Triclinic K2H4CoS2O10 from first principles

K2H4CoS2O10 was derived from K2H4FeS2O10 (P-1) by replacing Fe by Co.

The geometry is from r2SCAN (VASP, 520 eV cutoff) under symmetry constraints. Single-point runs followed with the hybrid HSE06 (VASP). Values from PBEsol (VASP) follow a separate relaxation.

Computing times, on virtual CPUs of a shared Intel Xeon server
Method | k-points | One run
r2SCAN (VASP) | 5×4×4 | not given
r2SCAN (GPAW) | 5×4×4 | 34 min on 8 CPUs
PBEsol (VASP) | 5×4×4 | not given
HSE06 (VASP) | 3×2×2 | not given
PBEsol+DMFT (w2dynamics) | 6×6×6 | not given
One run is the wall time to compute the 19-atom cell from scratch, at fixed geometry with those k-points, plus any analysis of its bands, orbitals and charges, which differs between methods. DMFT's k-points and times are for primitive cells, which can have fewer atoms, and one run covers its bands and all the iterations of its loop.

The formation energy's elemental references include the S8 molecule. The spins were started parallel, and another order may lie lower.

{"space_group": "P-1 (No. 2)", "abc_angstrom": [5.325, 6.479, 7.243], "angles": [111.53, 95.57, 105.99], "sites": [["H", "2i", 0.8556, 0.0357, 0.3182], ["H", "2i", 0.1612, 0.1563, 0.3934], ["O", "2i", 0.0261, 0.0108, 0.2936], ["O", "2i", 0.8363, 0.27, 0.0941], ["O", "2i", 0.2699, 0.4477, 0.6304], ["O", "2i", 0.5944, 0.1431, 0.3227], ["O", "2i", 0.3782, 0.2596, 0.0849], ["S", "2i", 0.6341, 0.3068, 0.2215], ["K", "2i", 0.2787, 0.6786, 0.2619], ["Co", "1a", 0, 0, 0]]}

At 0 K, the machine-learned potential MACE-MPA-0 finds no imaginary vibration in a supercell of 76 atoms.

Method | Band gap (eV) | Formation energy (eV/atom) | Spin moment per atom (μB) | Volume per atom (Å³)
r2SCAN | 1.76 | −1.582 | 0.16 | 11.47
HSE06 | 4.88 | n/a | 0.16 | n/a
PBEsol | 0.35 | −1.489 | 0.16 | 11.52

In r2SCAN the valence edge is mainly Co d; the conduction edge is mainly Co d. The machine-learned potential MACE-MPA-0 disagrees on the volume per atom, giving 12.39 Å³. Dynamical mean-field theory (PBEsol+DMFT in w2dynamics; U = 8.1 eV and J = 0.88 eV on Co d; a static U of 8 eV on O p and 3 eV on S p) describes the paramagnet at 600 K. Such results depend on U and J, and a gap is typically 0.6 eV off. The paramagnet is an insulator, whose states are 93% Co d just below the gap and 94% just above. It has a gap of about 5.5 eV and unscreened d moments of up to 2.9 μB.